Computed properties of Ga4PAsSb2 (Ama2)

Ga4PAsSb2 was built from In4PAsSb2 (I-4; itself made from InP by substitution) by rearranging the As and Sb atoms into a pattern of space group Ama2, then replacing In by Ga.

LDA: plane-wave DFT (VASP), gave the structure
HSE06+D3(BJ): hybrid DFT (VASP), at the LDA geometry
MACE-MPA-0: machine-learned potential, relaxed for itself
r2SCAN: meta-GGA DFT (VASP), at the LDA geometry

Computing times, on virtual CPUs of a shared server
Method | k-points | One run
LDA (VASP) | 4×4×3 | 3.7 min on 2 CPUs
r2SCAN (VASP) | 4×4×3 | 6.8 min on 4 CPUs
HSE06+D3(BJ) (VASP) | 2×2×2 | 8.1 min on 8 CPUs
MACE-MPA-0 | n/a | under 1 s on 1 CPU
One run is the wall time to compute the 16-atom cell from scratch, at fixed geometry with those k-points, plus any analysis of its bands, orbitals and charges, which differs between methods.

The formation energy's elemental references include orthorhombic P.

The crystal is orthorhombic (Ama2). Its primitive cell in POSCAR format:
Ga4PAsSb2
1.0
-2.8955 2.8955 5.7548
2.8955 -2.8955 5.7548
5.7905 5.7905 0
P As Sb Ga
2 2 4 8
Direct
0.4984 0.0013 0.25
0.0013 0.4984 0.75
0.5003 0.5003 0
0.5003 0.5003 0.5
0.0003 0.0003 0.5
0.999 0.5009 0.25
0.5009 0.999 0.75
0.0003 0.0003 0
0.3948 0.3604 0.25
0.8882 0.8465 0.75
0.8465 0.8882 0.25
0.3604 0.3948 0.75
0.387 0.8677 0.0191
0.8677 0.387 0.5191
0.8677 0.387 0.9809
0.387 0.8677 0.4809

At 0 K, MACE-MPA-0 finds no imaginary vibration at the zone centre.

Band gap (eV): LDA gives 0.00, HSE06+D3(BJ) gives 0.85, r2SCAN gives 0.39
Formation energy (eV/atom): LDA gives −0.208, MACE-MPA-0 gives −0.252
Volume per atom (Å³): LDA gives 24.12, MACE-MPA-0 gives 25.65
Bulk modulus (GPa): MACE-MPA-0 gives 56

It has no band gap in LDA.